Relaxed structures: BaIr2RhGa4

In BaIr2RhGa4, one Ir atom in 8 was replaced by Co, Ni or Pt. All runs used one cell of 32 atoms, in which the atoms and the lattice relaxed.

BaIr2RhGa4 (R-3m), relaxed in r2SCAN:
{"group": "R-3m", "cell": {"a": 4.237, "c": 28.867}, "sites": [["Ba", "3a", 0, 0, 0], ["Ga", "6c", 0, 0, 0.1344], ["Ga", "6c", 0, 0, 0.4121], ["Ir", "6c", 0, 0, 0.2266], ["Rh", "3b", 0, 0, 0.5]]}

BaIr2RhGa4 (R-3m), relaxed in PBEsol:
{"group": "R-3m", "cell": {"a": 4.223, "c": 28.455}, "sites": [["Ba", "3a", 0, 0, 0], ["Ga", "6c", 0, 0, 0.1339], ["Ga", "6c", 0, 0, 0.4108], ["Ir", "6c", 0, 0, 0.2269], ["Rh", "3b", 0, 0, 0.5]]}

BaIr2RhGa4 (R-3m), relaxed in HSE06:
{"group": "R-3m", "cell": {"a": 4.235, "c": 28.868}, "sites": [["Ba", "3a", 0, 0, 0], ["Ga", "6c", 0, 0, 0.1345], ["Ga", "6c", 0, 0, 0.4125], ["Ir", "6c", 0, 0, 0.2266], ["Rh", "3b", 0, 0, 0.5]]}

BaIr2RhGa4 (R-3m), relaxed in HSE12:
{"group": "R-3m", "cell": {"a": 4.228, "c": 28.842}, "sites": [["Ba", "3a", 0, 0, 0], ["Ga", "6c", 0, 0, 0.1346], ["Ga", "6c", 0, 0, 0.4129], ["Ir", "6c", 0, 0, 0.2267], ["Rh", "3b", 0, 0, 0.5]]}

Co substituting for Ir in BaIr2RhGa4 (R-3m), 1 in 8, relaxed in r2SCAN:
{"group": "R3m", "cell": {"a": 8.437, "c": 28.91}, "sites": [["Ba", "3a", 0, 0, 0.5025], ["Ba", "9b", 0.0019, 0.501, 0.4995], ["Co", "3a", 0, 0, 0.2776], ["Ga", "3a", 0, 0, 0.0876], ["Ga", "3a", 0, 0, 0.3656], ["Ga", "3a", 0, 0, 0.6335], ["Ga", "3a", 0, 0, 0.9123], ["Ga", "9b", 0.0004, 0.5002, 0.365], ["Ga", "9b", 0.0013, 0.5007, 0.0878], ["Ga", "9b", 0.0127, 0.5064, 0.9127], ["Ga", "9b", 0.1691, 0.3382, 0.9671], ["Ir", "3a", 0, 0, 0.7267], ["Ir", "9b", 0.0001, 0.5, 0.273], ["Ir", "9b", 0.0003, 0.5001, 0.7267], ["Rh", "3a", 0, 0, 0.9998], ["Rh", "9b", 0.0016, 0.5008, 0.9997]]}

Co substituting for Ir in BaIr2RhGa4 (R-3m), 1 in 8, relaxed in PBEsol:
{"group": "R3m", "cell": {"a": 8.409, "c": 28.511}, "sites": [["Ba", "3a", 0, 0, 0.4975], ["Ba", "9b", 0.1677, 0.3353, 0.8338], ["Co", "3a", 0, 0, 0.7226], ["Ga", "3a", 0, 0, 0.0891], ["Ga", "3a", 0, 0, 0.3669], ["Ga", "3a", 0, 0, 0.634], ["Ga", "3a", 0, 0, 0.911], ["Ga", "9b", 0.005, 0.5025, 0.3668], ["Ga", "9b", 0.1668, 0.3336, 0.9678], ["Ga", "9b", 0.1674, 0.3348, 0.2442], ["Ga", "9b", 0.1732, 0.3463, 0.4219], ["Ir", "3a", 0, 0, 0.2729], ["Ir", "9b", 0.1667, 0.3334, 0.0607], ["Ir", "9b", 0.1668, 0.3335, 0.6065], ["Rh", "3a", 0, 0, 0.0003], ["Rh", "9b", 0.1671, 0.3342, 0.3335]]}

Co substituting for Ir in BaIr2RhGa4 (R-3m), 1 in 8, relaxed in HSE06:
{"group": "R3m", "cell": {"a": 8.432, "c": 28.918}, "sites": [["Ba", "3a", 0, 0, 0.4974], ["Ba", "9b", 0.1676, 0.3352, 0.8339], ["Co", "3a", 0, 0, 0.7225], ["Ga", "3a", 0, 0, 0.0872], ["Ga", "3a", 0, 0, 0.3664], ["Ga", "3a", 0, 0, 0.6344], ["Ga", "3a", 0, 0, 0.9129], ["Ga", "9b", 0.0049, 0.5024, 0.366], ["Ga", "9b", 0.167, 0.334, 0.9684], ["Ga", "9b", 0.1673, 0.3347, 0.2459], ["Ga", "9b", 0.1731, 0.3462, 0.4204], ["Ir", "3a", 0, 0, 0.2734], ["Ir", "9b", 0, 0.5, 0.727], ["Ir", "9b", 0.1669, 0.3338, 0.6066], ["Rh", "3a", 0, 0, 0.0002], ["Rh", "9b", 0.1675, 0.3351, 0.3337]]}

Ni substituting for Ir in BaIr2RhGa4 (R-3m), 1 in 8, relaxed in r2SCAN:
{"group": "R3m", "cell": {"a": 8.444, "c": 28.944}, "sites": [["Ba", "3a", 0, 0, 0.5013], ["Ba", "9b", 0.0022, 0.5011, 0.4998], ["Ga", "3a", 0, 0, 0.088], ["Ga", "3a", 0, 0, 0.3673], ["Ga", "3a", 0, 0, 0.6339], ["Ga", "3a", 0, 0, 0.9125], ["Ga", "9b", 0.0005, 0.5002, 0.3651], ["Ga", "9b", 0.0053, 0.5026, 0.9119], ["Ga", "9b", 0.1667, 0.3334, 0.4209], ["Ga", "9b", 0.1683, 0.3366, 0.9675], ["Ir", "3a", 0, 0, 0.7257], ["Ir", "9b", 0.0004, 0.5002, 0.7265], ["Ir", "9b", 0.1669, 0.3339, 0.6069], ["Ni", "3a", 0, 0, 0.2775], ["Rh", "3a", 0, 0, 0.0002], ["Rh", "9b", 0.0046, 0.5023, 0.9993]]}

Ni substituting for Ir in BaIr2RhGa4 (R-3m), 1 in 8, relaxed in PBEsol:
{"group": "R3m", "cell": {"a": 8.416, "c": 28.528}, "sites": [["Ba", "3a", 0, 0, 0.4988], ["Ba", "9b", 0.1676, 0.3352, 0.8335], ["Ga", "3a", 0, 0, 0.0889], ["Ga", "3a", 0, 0, 0.3666], ["Ga", "3a", 0, 0, 0.6325], ["Ga", "3a", 0, 0, 0.9106], ["Ga", "9b", 0, 0.5, 0.9111], ["Ga", "9b", 0.0035, 0.5017, 0.3663], ["Ga", "9b", 0.1668, 0.3336, 0.9677], ["Ga", "9b", 0.1694, 0.3389, 0.4226], ["Ir", "3a", 0, 0, 0.2738], ["Ir", "9b", 0.0005, 0.5002, 0.7269], ["Ir", "9b", 0.1668, 0.3336, 0.6065], ["Ni", "3a", 0, 0, 0.7231], ["Rh", "3a", 0, 0, 0.9998], ["Rh", "9b", 0.1687, 0.3375, 0.3339]]}

Ni substituting for Ir in BaIr2RhGa4 (R-3m), 1 in 8, relaxed in HSE06:
{"group": "R3m", "cell": {"a": 8.441, "c": 28.97}, "sites": [["Ba", "3a", 0, 0, 0.501], ["Ba", "9b", 0.0021, 0.501, 0.4997], ["Ga", "3a", 0, 0, 0.0875], ["Ga", "3a", 0, 0, 0.3675], ["Ga", "3a", 0, 0, 0.6343], ["Ga", "3a", 0, 0, 0.913], ["Ga", "9b", 0.0007, 0.5004, 0.365], ["Ga", "9b", 0.0028, 0.5014, 0.9121], ["Ga", "9b", 0.1667, 0.3334, 0.4205], ["Ga", "9b", 0.1682, 0.3364, 0.9679], ["Ir", "3a", 0, 0, 0.7259], ["Ir", "9b", 0.0003, 0.5001, 0.7262], ["Ir", "9b", 0.1671, 0.3343, 0.6069], ["Ni", "3a", 0, 0, 0.2776], ["Rh", "3a", 0, 0, 0.0002], ["Rh", "9b", 0.0039, 0.5019, 0.9993]]}

Pt substituting for Ir in BaIr2RhGa4 (R-3m), 1 in 8, relaxed in r2SCAN:
{"group": "R3m", "cell": {"a": 8.478, "c": 28.924}, "sites": [["Ba", "3a", 0, 0, 0.5014], ["Ba", "9b", 0.1667, 0.3334, 0.8329], ["Ga", "3a", 0, 0, 0.0874], ["Ga", "3a", 0, 0, 0.3649], ["Ga", "3a", 0, 0, 0.632], ["Ga", "3a", 0, 0, 0.9117], ["Ga", "9b", 0, 0.5, 0.6343], ["Ga", "9b", 0.0017, 0.5009, 0.9123], ["Ga", "9b", 0.0087, 0.5043, 0.0886], ["Ga", "9b", 0.1671, 0.3342, 0.6983], ["Ir", "3a", 0, 0, 0.2743], ["Ir", "9b", 0.0006, 0.5003, 0.7259], ["Ir", "9b", 0.1667, 0.3334, 0.6069], ["Pt", "3a", 0, 0, 0.7298], ["Rh", "3a", 0, 0, 0.9994], ["Rh", "9b", 0.1687, 0.3373, 0.3337]]}

Pt substituting for Ir in BaIr2RhGa4 (R-3m), 1 in 8, relaxed in PBEsol:
{"group": "R3m", "cell": {"a": 8.449, "c": 28.502}, "sites": [["Ba", "3a", 0, 0, 0.5013], ["Ba", "9b", 0.1668, 0.3335, 0.8329], ["Ga", "3a", 0, 0, 0.0888], ["Ga", "3a", 0, 0, 0.3656], ["Ga", "3a", 0, 0, 0.632], ["Ga", "3a", 0, 0, 0.9103], ["Ga", "9b", 0.0001, 0.5, 0.6337], ["Ga", "9b", 0.0016, 0.5008, 0.9109], ["Ga", "9b", 0.0083, 0.5042, 0.0899], ["Ga", "9b", 0.167, 0.334, 0.6989], ["Ir", "3a", 0, 0, 0.2739], ["Ir", "9b", 0.0006, 0.5003, 0.7263], ["Ir", "9b", 0.1667, 0.3334, 0.6065], ["Pt", "3a", 0, 0, 0.7301], ["Rh", "3a", 0, 0, 0.9995], ["Rh", "9b", 0.1685, 0.337, 0.3337]]}

Pt substituting for Ir in BaIr2RhGa4 (R-3m), 1 in 8, relaxed in HSE06:
{"group": "R3m", "cell": {"a": 8.475, "c": 28.933}, "sites": [["Ba", "3a", 0, 0, 0.4986], ["Ba", "9b", 0.0001, 0.5001, 0.5004], ["Ga", "3a", 0, 0, 0.0879], ["Ga", "3a", 0, 0, 0.3681], ["Ga", "3a", 0, 0, 0.6353], ["Ga", "3a", 0, 0, 0.9129], ["Ga", "9b", 0.0001, 0.5, 0.3656], ["Ga", "9b", 0.0012, 0.5006, 0.6351], ["Ga", "9b", 0.1675, 0.3349, 0.4206], ["Ga", "9b", 0.1714, 0.3427, 0.2451], ["Ir", "3a", 0, 0, 0.7258], ["Ir", "9b", 0.0001, 0.5, 0.7263], ["Ir", "9b", 0.167, 0.3341, 0.6074], ["Pt", "3a", 0, 0, 0.2706], ["Rh", "3a", 0, 0, 0.0005], ["Rh", "9b", 0.0035, 0.5018, 0.9996]]}

Pt substituting for Ir in BaIr2RhGa4 (R-3m), 1 in 8, relaxed in HSE12:
{"group": "R3m", "cell": {"a": 8.46, "c": 28.92}, "sites": [["Ba", "3a", 0, 0, 0.4986], ["Ba", "9b", 0.0002, 0.5001, 0.5004], ["Ga", "3a", 0, 0, 0.0876], ["Ga", "3a", 0, 0, 0.3682], ["Ga", "3a", 0, 0, 0.6355], ["Ga", "3a", 0, 0, 0.9133], ["Ga", "9b", 0.0001, 0.5001, 0.3655], ["Ga", "9b", 0.0013, 0.5007, 0.6353], ["Ga", "9b", 0.1674, 0.3348, 0.4203], ["Ga", "9b", 0.1714, 0.3428, 0.2454], ["Ir", "3a", 0, 0, 0.7259], ["Ir", "9b", 0.0001, 0.5001, 0.7263], ["Ir", "9b", 0.1671, 0.3342, 0.6072], ["Pt", "3a", 0, 0, 0.2708], ["Rh", "3a", 0, 0, 0.0005], ["Rh", "9b", 0.0033, 0.5016, 0.9995]]}
